Relaxed structures: MgHgZn2S4

Biaxial strain was applied to MgHgZn2S4 in the (0001) plane. Positive strain is tensile. The atoms and the rest of the lattice relaxed, so that the only stress is the imposed one.

MgHgZn2S4 (P3m1), -2.4% biaxial strain in the (0001) plane, relaxed in PBE (VASP):
{"group": "P3m1", "cell": {"a": 3.886, "c": 13.339}, "sites": [["Hg", "1a", 0, 0, 0.241], ["Mg", "1a", 0, 0, 0.7491], ["S", "1a", 0, 0, 0.0507], ["S", "1a", 0, 0, 0.5646], ["S", "1c", "2/3", "1/3", 0.33], ["S", "1c", "2/3", "1/3", 0.8165], ["Zn", "1c", "2/3", "1/3", 0.5054], ["Zn", "1c", "2/3", "1/3", 0.9925]]}

MgHgZn2S4 (P3m1), -1.2% biaxial strain in the (0001) plane, relaxed in PBE (VASP):
{"group": "P3m1", "cell": {"a": 3.934, "c": 13.226}, "sites": [["Hg", "1a", 0, 0, 0.2427], ["Mg", "1a", 0, 0, 0.7501], ["S", "1a", 0, 0, 0.0499], ["S", "1a", 0, 0, 0.5637], ["S", "1c", "2/3", "1/3", 0.3289], ["S", "1c", "2/3", "1/3", 0.8153], ["Zn", "1c", "2/3", "1/3", 0.5063], ["Zn", "1c", "2/3", "1/3", 0.9932]]}

MgHgZn2S4 (P3m1), +1.2% biaxial strain in the (0001) plane, relaxed in PBE (VASP):
{"group": "P3m1", "cell": {"a": 4.03, "c": 13.004}, "sites": [["Hg", "1a", 0, 0, 0.2461], ["Mg", "1a", 0, 0, 0.7522], ["S", "1a", 0, 0, 0.0482], ["S", "1a", 0, 0, 0.5622], ["S", "1c", "2/3", "1/3", 0.3265], ["S", "1c", "2/3", "1/3", 0.8127], ["Zn", "1c", "2/3", "1/3", 0.5079], ["Zn", "1c", "2/3", "1/3", 0.9942]]}

MgHgZn2S4 (P3m1), +2.4% biaxial strain in the (0001) plane, relaxed in PBE (VASP):
{"group": "P3m1", "cell": {"a": 4.078, "c": 12.895}, "sites": [["Hg", "1a", 0, 0, 0.2478], ["Mg", "1a", 0, 0, 0.7533], ["S", "1a", 0, 0, 0.0474], ["S", "1a", 0, 0, 0.5615], ["S", "1c", "2/3", "1/3", 0.3254], ["S", "1c", "2/3", "1/3", 0.8115], ["Zn", "1c", "2/3", "1/3", 0.5086], ["Zn", "1c", "2/3", "1/3", 0.9946]]}

MgHgZn2S4 (P3m1), +2.4% biaxial strain in the (0001) plane, other dimensions held, relaxed in PBE (VASP):
{"group": "P3m1", "cell": {"a": 4.078, "c": 13.114}, "sites": [["Hg", "1a", 0, 0, 0.2469], ["Mg", "1a", 0, 0, 0.7525], ["S", "1a", 0, 0, 0.0484], ["S", "1a", 0, 0, 0.5621], ["S", "1c", "2/3", "1/3", 0.326], ["S", "1c", "2/3", "1/3", 0.8127], ["Zn", "1c", "2/3", "1/3", 0.5074], ["Zn", "1c", "2/3", "1/3", 0.994]]}
